Computed properties of Ge3SSeTe (P3m1)

Ge3SSeTe was derived from Pb3SSeTe (P3m1; itself made from PbS by substitution) by replacing Pb by Ge.

How was it computed?
The geometry is from PBEsol (our DFT code, 420 eV cutoff) under symmetry constraints. Single-point runs followed with the hybrid HSE06 (PySCF). Values from the machine-learned potential SevenNet-l3i5 follow a separate relaxation.

Computing times, on virtual CPUs of a shared Intel Xeon (Granite Rapids) server
Method | k-points | One run
PBEsol (our DFT code) | 8×8×3 | 43 s on 1 CPU
HSE06 (PySCF) | 4×4×2 | not given
SevenNet-l3i5 | n/a | under 1 s on 1 CPU
One run is the wall time to compute the 6-atom cell from scratch, at fixed geometry with those k-points, plus any analysis of its bands, orbitals and charges, which differs between methods.

Spin-orbit coupling is left out of the properties listed below, though the crystal holds Te. The formation energy's elemental references include the S8 molecule.

Where are the atoms?
The crystal is trigonal (P3m1). Its primitive cell in JSON:
{"lattice_angstrom": [[3.9575, 0.0, 0.0], [-1.9788, 3.4273, 0.0], [0.0, 0.0, 9.8875]], "species": ["S", "Se", "Te", "Ge", "Ge", "Ge"], "fractional": [[0.3333, 0.6667, 0.8119], [0.0, 0.0, 0.4994], [0.6667, 0.3333, 0.1525], [0.0, 0.0, 0.9886], [0.6667, 0.3333, 0.6877], [0.3333, 0.6667, 0.3598]]}

What does the calculation predict?
Property | Method and value
Band gap (eV) | PBEsol gives 0.36, HSE06 gives 0.65
Formation energy (eV/atom) | PBEsol gives −0.191, SevenNet-l3i5 gives −0.159
Volume per atom (Å³) | PBEsol gives 22.35, SevenNet-l3i5 gives 24.83
Bulk modulus (GPa) | PBEsol gives 48, SevenNet-l3i5 gives 23
Harmonic-mean hole mass (m_e) | PBEsol gives 0.13

In PBEsol the gap is direct.

What is known of its stability?
The polar vibrations of monochalcogenides of Ge, Sn or Pb are sensitive to the pseudopotential, the basis and, with a narrow gap or none, the k-mesh. Under one functional, two programs can differ on them by tens of cm⁻¹, and even on whether the cell is stable, so a difference between methods needn't come from the functional. At 0 K, PBEsol finds no imaginary vibration at the zone centre.